Computed properties of ZnTi2P2Cl2 (Cm)

This crystal was built from FeTi2P2Cl2 (Cm; itself made from FeTi2S4 by substitution) by replacing Fe by Zn.

The geometry is from PBEsol (420 eV cutoff) under symmetry constraints. Values from the machine-learned potential PET-OMat-S follow a separate relaxation.

Computing times, on virtual CPUs of a shared Intel Xeon (Granite Rapids) server
Method | k-points | One run
PBEsol | 12×7×12 | 2.1 min on 4 CPUs
r2SCAN | 12×7×12 | 4.6 min on 4 CPUs
PET-OMat-S | n/a | under 1 s on 1 CPU
One run is the wall time to compute the 7-atom cell from scratch, at fixed geometry with those k-points, plus any analysis of its bands, orbitals and charges, which differs between methods.

The density of states is a broadened average over interpolated bands, and can be 20% or more from the value at the Fermi level itself. The formation energy's elemental references include orthorhombic P.

The crystal is monoclinic (Cm). Its primitive cell in POSCAR format:
ZnTi2P2Cl2
1.0
0 3.3778 0
-1.8129 0 5.5751
6.7075 -1.6889 1.1098
P Cl Ti Zn
2 2 2 1
Direct
0.1303 0.8417 0.2606
0.6312 0.3643 0.2624
0.8616 0.1007 0.7233
0.3548 0.5965 0.7096
0.7382 0.7303 0.4764
0.2423 0.2206 0.4847
0.0415 0.1459 0.0831

Property | PBEsol | PET-OMat-S
Formation energy (eV/atom) | −0.869 | −0.880
Volume per atom (Å³) | 19.02 | 20.32
Bulk modulus (GPa) | n/a | 40
Density of states at E_F (states/eV per atom) | 0.57 | n/a

It has no band gap in PBEsol, and the states at the Fermi level are mainly Ti d.

At 0 K, PET-OMat-S finds it unstable, with imaginary vibration in a supercell of 28 atoms (down to 61i cm⁻¹).